Relaxed structures: PbPdF4

One point defect at a time was put into PbPdF4: Pd vacancy; Pd interstitial. The perfect cell has 24 atoms. Its lattice was held, and the atoms relaxed.

PbPdF4 (I4/mcm), relaxed in HSE06 (our DFT code):
{"group": "I4/mcm", "cell": {"a": 5.938, "c": 10.847}, "sites": [["F", "16l", 0.1666, 0.3334, 0.3707], ["Pb", "4a", 0, 0, 0.25], ["Pd", "4d", 0, 0.5, 0]]}

PbPdF4 (I4/mcm), relaxed in PBEsol (our DFT code):
{"group": "I4/mcm", "cell": {"a": 5.89, "c": 10.703}, "sites": [["F", "16l", 0.1681, 0.3319, 0.3696], ["Pb", "4a", 0, 0, 0.25], ["Pd", "4d", 0, 0.5, 0]]}

PbPdF4 (I4/mcm), relaxed in r2SCAN+rVV10 (our DFT code):
{"group": "I4/mcm", "cell": {"a": 5.859, "c": 10.74}, "sites": [["F", "16l", 0.1696, 0.3304, 0.3698], ["Pb", "4a", 0, 0, 0.25], ["Pd", "4d", 0, 0.5, 0]]}

PbPdF4 (I4/mcm), relaxed in LDA (SIESTA):
{"group": "I4/mcm", "cell": {"a": 5.808, "c": 10.552}, "sites": [["F", "16l", 0.1704, 0.3296, 0.3699], ["Pb", "4a", 0, 0, 0.25], ["Pd", "4d", 0, 0.5, 0]]}

A neutral Pd vacancy in PbPdF4 (I4/mcm), 24-atom cell, relaxed in HSE06 (our DFT code):
{"group": "C2/m", "cell": {"a": 10.847, "b": 8.397, "c": 8.397, "beta": 90.0}, "sites": [["F", "4i", 0.0657, 0, 0.7097], ["F", "4i", 0.1245, 0.5, 0.6706], ["F", "4i", 0.1319, 0.5, 0.3377], ["F", "4i", 0.177, 0, 0.1504], ["F", "8j", 0.1172, 0.1628, 0.4543], ["F", "8j", 0.1263, 0.3301, 0.0108], ["Pb", "8j", 0.246, 0.263, 0.7654], ["Pd", "2b", 0, 0.5, 0], ["Pd", "2c", 0, 0, 0.5], ["Pd", "2d", 0, 0.5, 0.5]]}

A neutral Pd vacancy in PbPdF4 (I4/mcm), 24-atom cell, relaxed in PBEsol (our DFT code):
{"group": "C2/m", "cell": {"a": 10.703, "b": 8.33, "c": 8.33, "beta": 90.0}, "sites": [["F", "4i", 0.0685, 0, 0.7132], ["F", "4i", 0.1224, 0.5, 0.6743], ["F", "4i", 0.1353, 0.5, 0.3385], ["F", "4i", 0.1764, 0, 0.1536], ["F", "8j", 0.1203, 0.1684, 0.4574], ["F", "8j", 0.1265, 0.3282, 0.0122], ["Pb", "8j", 0.2441, 0.2604, 0.7623], ["Pd", "2b", 0, 0.5, 0], ["Pd", "2c", 0, 0, 0.5], ["Pd", "2d", 0, 0.5, 0.5]]}

A neutral Pd vacancy in PbPdF4 (I4/mcm), 24-atom cell, relaxed in r2SCAN (our DFT code):
{"group": "C2/m", "cell": {"a": 10.783, "b": 8.34, "c": 8.34, "beta": 90.0}, "sites": [["F", "4i", 0.0655, 0, 0.7138], ["F", "4i", 0.1228, 0.5, 0.6744], ["F", "4i", 0.1346, 0.5, 0.3376], ["F", "4i", 0.1782, 0, 0.1518], ["F", "8j", 0.1197, 0.1667, 0.4561], ["F", "8j", 0.1266, 0.3278, 0.0132], ["Pb", "8j", 0.2433, 0.2603, 0.7636], ["Pd", "2b", 0, 0.5, 0], ["Pd", "2c", 0, 0, 0.5], ["Pd", "2d", 0, 0.5, 0.5]]}

A neutral Pd vacancy in PbPdF4 (I4/mcm), 24-atom cell, relaxed in r2SCAN+rVV10 (our DFT code):
{"group": "C2/m", "cell": {"a": 10.74, "b": 8.286, "c": 8.286, "beta": 90.0}, "sites": [["F", "4i", 0.064, 0, 0.716], ["F", "4i", 0.1216, 0.5, 0.6767], ["F", "4i", 0.1361, 0.5, 0.3381], ["F", "4i", 0.1791, 0, 0.1506], ["F", "8j", 0.1205, 0.1676, 0.4571], ["F", "8j", 0.1261, 0.3263, 0.0145], ["Pb", "8j", 0.2417, 0.2588, 0.7634], ["Pd", "2b", 0, 0.5, 0], ["Pd", "2c", 0, 0, 0.5], ["Pd", "2d", 0, 0.5, 0.5]]}

A neutral Pd vacancy in PbPdF4 (I4/mcm), 24-atom cell, relaxed in LDA (SIESTA):
{"group": "C2/m", "cell": {"a": 10.552, "b": 8.214, "c": 8.214, "beta": 90.0}, "sites": [["F", "4i", 0.0669, 0, 0.717], ["F", "4i", 0.1139, 0.5, 0.685], ["F", "4i", 0.1426, 0.5, 0.346], ["F", "4i", 0.1764, 0, 0.1602], ["F", "8j", 0.1222, 0.173, 0.4646], ["F", "8j", 0.1271, 0.3272, 0.0142], ["Pb", "8j", 0.2388, 0.2552, 0.7588], ["Pd", "2b", 0, 0.5, 0], ["Pd", "2c", 0, 0, 0.5], ["Pd", "2d", 0, 0.5, 0.5]]}

A neutral Pd interstitial in PbPdF4 (I4/mcm), 24-atom cell, relaxed in HSE06 (our DFT code):
{"group": "C2/m", "cell": {"a": 8.397, "b": 10.847, "c": 8.397, "beta": 90.0}, "sites": [["F", "8j", 0.0848, 0.3694, 0.2737], ["F", "8j", 0.0874, 0.1292, 0.7596], ["F", "8j", 0.2284, 0.1312, 0.0898], ["F", "8j", 0.2398, 0.371, 0.5829], ["Pb", "4g", 0, 0.2481, 0], ["Pb", "4h", 0, 0.2463, 0.5], ["Pd", "2b", 0, 0.5, 0], ["Pd", "4i", 0.2461, 0, 0.2527], ["Pd", "4i", 0.248, 0.5, 0.2555]]}

A neutral Pd interstitial in PbPdF4 (I4/mcm), 24-atom cell, relaxed in PBEsol (our DFT code):
{"group": "C2/m", "cell": {"a": 8.33, "b": 10.703, "c": 8.33, "beta": 90.0}, "sites": [["F", "8j", 0.0784, 0.3658, 0.2756], ["F", "8j", 0.0931, 0.1297, 0.763], ["F", "8j", 0.2287, 0.1334, 0.0901], ["F", "8j", 0.2349, 0.3697, 0.5813], ["Pb", "4g", 0, 0.25, 0], ["Pb", "4h", 0, 0.2381, 0.5], ["Pd", "2b", 0, 0.5, 0], ["Pd", "4i", 0.2399, 0.5, 0.2521], ["Pd", "4i", 0.2484, 0.5, 0.7478]]}

A neutral Pd interstitial in PbPdF4 (I4/mcm), 24-atom cell, relaxed in r2SCAN (our DFT code):
{"group": "C2/m", "cell": {"a": 8.34, "b": 10.783, "c": 8.34, "beta": 90.0}, "sites": [["F", "8j", 0.0797, 0.3667, 0.2756], ["F", "8j", 0.0904, 0.1296, 0.7633], ["F", "8j", 0.2285, 0.133, 0.0905], ["F", "8j", 0.2343, 0.3698, 0.5798], ["Pb", "4g", 0, 0.2495, 0], ["Pb", "4h", 0, 0.2393, 0.5], ["Pd", "2b", 0, 0.5, 0], ["Pd", "4i", 0.2426, 0.5, 0.2538], ["Pd", "4i", 0.2498, 0.5, 0.7462]]}

A neutral Pd interstitial in PbPdF4 (I4/mcm), 24-atom cell, relaxed in r2SCAN+rVV10 (our DFT code):
{"group": "C2/m", "cell": {"a": 8.286, "b": 10.74, "c": 8.286, "beta": 90.0}, "sites": [["F", "8j", 0.0779, 0.3658, 0.2764], ["F", "8j", 0.0911, 0.1297, 0.7646], ["F", "8j", 0.2284, 0.1335, 0.0911], ["F", "8j", 0.2322, 0.3695, 0.5781], ["Pb", "4g", 0, 0.2501, 0], ["Pb", "4h", 0, 0.2362, 0.5], ["Pd", "2b", 0, 0.5, 0], ["Pd", "4i", 0.241, 0.5, 0.2537], ["Pd", "4i", 0.2487, 0.5, 0.7451]]}

A neutral Pd interstitial in PbPdF4 (I4/mcm), 24-atom cell, relaxed in LDA (SIESTA):
{"group": "C2/m", "cell": {"a": 8.214, "b": 10.552, "c": 8.214, "beta": 90.0}, "sites": [["F", "8j", 0.0707, 0.3635, 0.271], ["F", "8j", 0.0966, 0.1293, 0.7611], ["F", "8j", 0.2326, 0.37, 0.5735], ["F", "8j", 0.2369, 0.1342, 0.0921], ["Pb", "4g", 0, 0.2454, 0], ["Pb", "4h", 0, 0.232, 0.5], ["Pd", "2b", 0, 0.5, 0], ["Pd", "4i", 0.2331, 0.5, 0.252], ["Pd", "4i", 0.2431, 0.5, 0.7431]]}
